Relaxed structures: Ta2VC3

In Ta2VC3, every Ta atom was replaced by Ti, Zr or Nb. Each began in the structure of Ta2VC3, and the atoms and the lattice relaxed within its symmetry.

Ta2VC3 (P-3m1), relaxed in WC (GPAW):
{"group": "P-3m1", "cell": {"a": 3.095, "c": 7.48}, "sites": [["C", "1a", 0, 0, 0], ["C", "2d", "1/3", "2/3", 0.3454], ["Ta", "2d", "1/3", "2/3", 0.8235], ["V", "1b", 0, 0, 0.5]]}

Ta2VC3 (P-3m1), relaxed in mBEEF (VASP):
{"group": "P-3m1", "cell": {"a": 3.084, "c": 7.476}, "sites": [["C", "1a", 0, 0, 0], ["C", "2d", "1/3", "2/3", 0.3439], ["Ta", "2d", "1/3", "2/3", 0.824], ["V", "1b", 0, 0, 0.5]]}

Ta2VC3 (P-3m1), relaxed in revTPSS (VASP):
{"group": "P-3m1", "cell": {"a": 3.097, "c": 7.492}, "sites": [["C", "1a", 0, 0, 0], ["C", "2d", "1/3", "2/3", 0.3457], ["Ta", "2d", "1/3", "2/3", 0.8236], ["V", "1b", 0, 0, 0.5]]}

Ta2VC3 (P-3m1), relaxed in HSE06 (our DFT code):
{"group": "P-3m1", "cell": {"a": 3.089, "c": 7.464}, "sites": [["C", "1a", 0, 0, 0], ["C", "2d", "1/3", "2/3", 0.3465], ["Ta", "2d", "1/3", "2/3", 0.8227], ["V", "1b", 0, 0, 0.5]]}

Ti2VC3 (P-3m1), relaxed in PBEsol (our DFT code):
{"group": "P-3m1", "cell": {"a": 2.989, "c": 7.339}, "sites": [["C", "1a", 0, 0, 0], ["C", "2d", "1/3", "2/3", 0.3413], ["Ti", "2d", "1/3", "2/3", 0.8297], ["V", "1b", 0, 0, 0.5]]}

Ti2VC3 (P-3m1), relaxed in WC (GPAW):
{"group": "P-3m1", "cell": {"a": 2.998, "c": 7.358}, "sites": [["C", "1a", 0, 0, 0], ["C", "2d", "1/3", "2/3", 0.3409], ["Ti", "2d", "1/3", "2/3", 0.8298], ["V", "1b", 0, 0, 0.5]]}

Ti2VC3 (P-3m1), relaxed in mBEEF (VASP):
{"group": "P-3m1", "cell": {"a": 3.009, "c": 7.368}, "sites": [["C", "1a", 0, 0, 0], ["C", "2d", "1/3", "2/3", 0.3408], ["Ti", "2d", "1/3", "2/3", 0.8302], ["V", "1b", 0, 0, 0.5]]}

Ti2VC3 (P-3m1), relaxed in revTPSS (VASP):
{"group": "P-3m1", "cell": {"a": 3.008, "c": 7.384}, "sites": [["C", "1a", 0, 0, 0], ["C", "2d", "1/3", "2/3", 0.3413], ["Ti", "2d", "1/3", "2/3", 0.8297], ["V", "1b", 0, 0, 0.5]]}

Ti2VC3 (P-3m1), relaxed in HSE06 (our DFT code):
{"group": "P-3m1", "cell": {"a": 2.993, "c": 7.343}, "sites": [["C", "1a", 0, 0, 0], ["C", "2d", "1/3", "2/3", 0.3417], ["Ti", "2d", "1/3", "2/3", 0.8296], ["V", "1b", 0, 0, 0.5]]}

Zr2VC3 (P-3m1), relaxed in PBEsol (our DFT code):
{"group": "P-3m1", "cell": {"a": 3.183, "c": 7.752}, "sites": [["C", "1a", 0, 0, 0], ["C", "2d", "1/3", "2/3", 0.3553], ["V", "1b", 0, 0, 0.5], ["Zr", "2d", "1/3", "2/3", 0.8226]]}

Zr2VC3 (P-3m1), relaxed in WC (GPAW):
{"group": "P-3m1", "cell": {"a": 3.188, "c": 7.756}, "sites": [["C", "1a", 0, 0, 0], ["C", "2d", "1/3", "2/3", 0.3542], ["V", "1b", 0, 0, 0.5], ["Zr", "2d", "1/3", "2/3", 0.8228]]}

Zr2VC3 (P-3m1), relaxed in mBEEF (VASP):
{"group": "P-3m1", "cell": {"a": 3.202, "c": 7.777}, "sites": [["C", "1a", 0, 0, 0], ["C", "2d", "1/3", "2/3", 0.3542], ["V", "1b", 0, 0, 0.5], ["Zr", "2d", "1/3", "2/3", 0.8229]]}

Zr2VC3 (P-3m1), relaxed in revTPSS (VASP):
{"group": "P-3m1", "cell": {"a": 3.202, "c": 7.794}, "sites": [["C", "1a", 0, 0, 0], ["C", "2d", "1/3", "2/3", 0.355], ["V", "1b", 0, 0, 0.5], ["Zr", "2d", "1/3", "2/3", 0.8227]]}

Zr2VC3 (P-3m1), relaxed in HSE06 (our DFT code):
{"group": "P-3m1", "cell": {"a": 3.189, "c": 7.774}, "sites": [["C", "1a", 0, 0, 0], ["C", "2d", "1/3", "2/3", 0.3555], ["V", "1b", 0, 0, 0.5], ["Zr", "2d", "1/3", "2/3", 0.8227]]}

Nb2VC3 (P-3m1), relaxed in PBEsol (our DFT code):
{"group": "P-3m1", "cell": {"a": 3.085, "c": 7.482}, "sites": [["C", "1a", 0, 0, 0], ["C", "2d", "1/3", "2/3", 0.3478], ["Nb", "2d", "1/3", "2/3", 0.8244], ["V", "1b", 0, 0, 0.5]]}

Nb2VC3 (P-3m1), relaxed in WC (GPAW):
{"group": "P-3m1", "cell": {"a": 3.09, "c": 7.487}, "sites": [["C", "1a", 0, 0, 0], ["C", "2d", "1/3", "2/3", 0.3467], ["Nb", "2d", "1/3", "2/3", 0.8246], ["V", "1b", 0, 0, 0.5]]}

Nb2VC3 (P-3m1), relaxed in mBEEF (VASP):
{"group": "P-3m1", "cell": {"a": 3.091, "c": 7.505}, "sites": [["C", "1a", 0, 0, 0], ["C", "2d", "1/3", "2/3", 0.3463], ["Nb", "2d", "1/3", "2/3", 0.8248], ["V", "1b", 0, 0, 0.5]]}

Nb2VC3 (P-3m1), relaxed in revTPSS (VASP):
{"group": "P-3m1", "cell": {"a": 3.11, "c": 7.551}, "sites": [["C", "1a", 0, 0, 0], ["C", "2d", "1/3", "2/3", 0.3493], ["Nb", "2d", "1/3", "2/3", 0.8243], ["V", "1b", 0, 0, 0.5]]}

Nb2VC3 (P-3m1), relaxed in HSE06 (our DFT code):
{"group": "P-3m1", "cell": {"a": 3.082, "c": 7.49}, "sites": [["C", "1a", 0, 0, 0], ["C", "2d", "1/3", "2/3", 0.3484], ["Nb", "2d", "1/3", "2/3", 0.8244], ["V", "1b", 0, 0, 0.5]]}

Zr2VC3 (P-3m1), held on the lattice of Ta2VC3, relaxed in r2SCAN (our DFT code):
{"group": "P-3m1", "cell": {"a": 3.104, "c": 7.503}, "sites": [["C", "1a", 0, 0, 0], ["C", "2d", "1/3", "2/3", 0.3563], ["V", "1b", 0, 0, 0.5], ["Zr", "2d", "1/3", "2/3", 0.8222]]}

Zr2VC3 (P-3m1), held on the lattice of Ta2VC3, relaxed in PBEsol (our DFT code):
{"group": "P-3m1", "cell": {"a": 3.086, "c": 7.459}, "sites": [["C", "1a", 0, 0, 0], ["C", "2d", "1/3", "2/3", 0.3568], ["V", "1b", 0, 0, 0.5], ["Zr", "2d", "1/3", "2/3", 0.822]]}

Zr2VC3 (P-3m1), held on the lattice of Ta2VC3, relaxed in WC (GPAW):
{"group": "P-3m1", "cell": {"a": 3.095, "c": 7.48}, "sites": [["C", "1a", 0, 0, 0], ["C", "2d", "1/3", "2/3", 0.3557], ["V", "1b", 0, 0, 0.5], ["Zr", "2d", "1/3", "2/3", 0.8223]]}

Zr2VC3 (P-3m1), held on the lattice of Ta2VC3, relaxed in mBEEF (VASP):
{"group": "P-3m1", "cell": {"a": 3.084, "c": 7.476}, "sites": [["C", "1a", 0, 0, 0], ["C", "2d", "1/3", "2/3", 0.3559], ["V", "1b", 0, 0, 0.5], ["Zr", "2d", "1/3", "2/3", 0.8223]]}

Zr2VC3 (P-3m1), held on the lattice of Ta2VC3, relaxed in revTPSS (VASP):
{"group": "P-3m1", "cell": {"a": 3.097, "c": 7.492}, "sites": [["C", "1a", 0, 0, 0], ["C", "2d", "1/3", "2/3", 0.3566], ["V", "1b", 0, 0, 0.5], ["Zr", "2d", "1/3", "2/3", 0.8221]]}

Zr2VC3 (P-3m1), held on the lattice of Ta2VC3, relaxed in HSE06 (our DFT code):
{"group": "P-3m1", "cell": {"a": 3.089, "c": 7.465}, "sites": [["C", "1a", 0, 0, 0], ["C", "2d", "1/3", "2/3", 0.3569], ["V", "1b", 0, 0, 0.5], ["Zr", "2d", "1/3", "2/3", 0.8221]]}
